Relaxed structures: TaNiCu2

In TaNiCu2, every Ni atom was replaced by Co, Ru, Rh or Pt. Each began in the structure of TaNiCu2, and the atoms and the lattice relaxed within its symmetry.

TaNiCu2 (Pmmn), relaxed in PBEsol (VASP):
{"group": "Pmmn", "origin": 2, "cell": {"a": 4.275, "b": 5.205, "c": 4.525}, "sites": [["Cu", "4e", 0.25, 0.5031, 0.646], ["Ni", "2b", 0.25, 0.75, 0.1607], ["Ta", "2a", 0.25, 0.25, 0.1371]]}

TaCoCu2 (Pmmn), relaxed in PBEsol (VASP):
{"group": "Pmmn", "origin": 2, "cell": {"a": 4.304, "b": 4.907, "c": 4.707}, "sites": [["Co", "2b", 0.25, 0.75, 0.1528], ["Cu", "4e", 0.25, 0.5024, 0.6347], ["Ta", "2a", 0.25, 0.25, 0.1255]]}

TaRuCu2 (Pmmn), unstable to distortion according to a learned potential, relaxed in PBEsol (VASP):
{"group": "Pmmn", "origin": 2, "cell": {"a": 4.4, "b": 5.099, "c": 4.789}, "sites": [["Cu", "4e", 0.25, 0.5022, 0.6399], ["Ru", "2b", 0.25, 0.75, 0.1587], ["Ta", "2a", 0.25, 0.25, 0.1389]]}

TaRhCu2 (Pmmn), relaxed in PBEsol (VASP):
{"group": "Pmmn", "origin": 2, "cell": {"a": 4.444, "b": 5.146, "c": 4.714}, "sites": [["Cu", "4e", 0.25, 0.5022, 0.6414], ["Rh", "2b", 0.25, 0.75, 0.153], ["Ta", "2a", 0.25, 0.25, 0.1408]]}

TaPtCu2 (Pmmn), relaxed in PBEsol (VASP):
{"group": "Pmmn", "origin": 2, "cell": {"a": 4.42, "b": 5.475, "c": 4.572}, "sites": [["Cu", "4e", 0.25, 0.5004, 0.6505], ["Pt", "2b", 0.25, 0.75, 0.161], ["Ta", "2a", 0.25, 0.25, 0.1501]]}

TaRhCu2 (Pmmn), held on the lattice of TaNiCu2, relaxed in r2SCAN (VASP):
{"group": "Pmmn", "origin": 2, "cell": {"a": 4.291, "b": 5.219, "c": 4.553}, "sites": [["Cu", "4e", 0.25, 0.502, 0.6454], ["Rh", "2b", 0.25, 0.75, 0.1598], ["Ta", "2a", 0.25, 0.25, 0.1478]]}

TaRhCu2 (Pmmn), held on the lattice of TaNiCu2, relaxed in PBEsol (VASP):
{"group": "Pmmn", "origin": 2, "cell": {"a": 4.275, "b": 5.205, "c": 4.525}, "sites": [["Cu", "4e", 0.25, 0.502, 0.648], ["Rh", "2b", 0.25, 0.75, 0.1613], ["Ta", "2a", 0.25, 0.25, 0.1499]]}
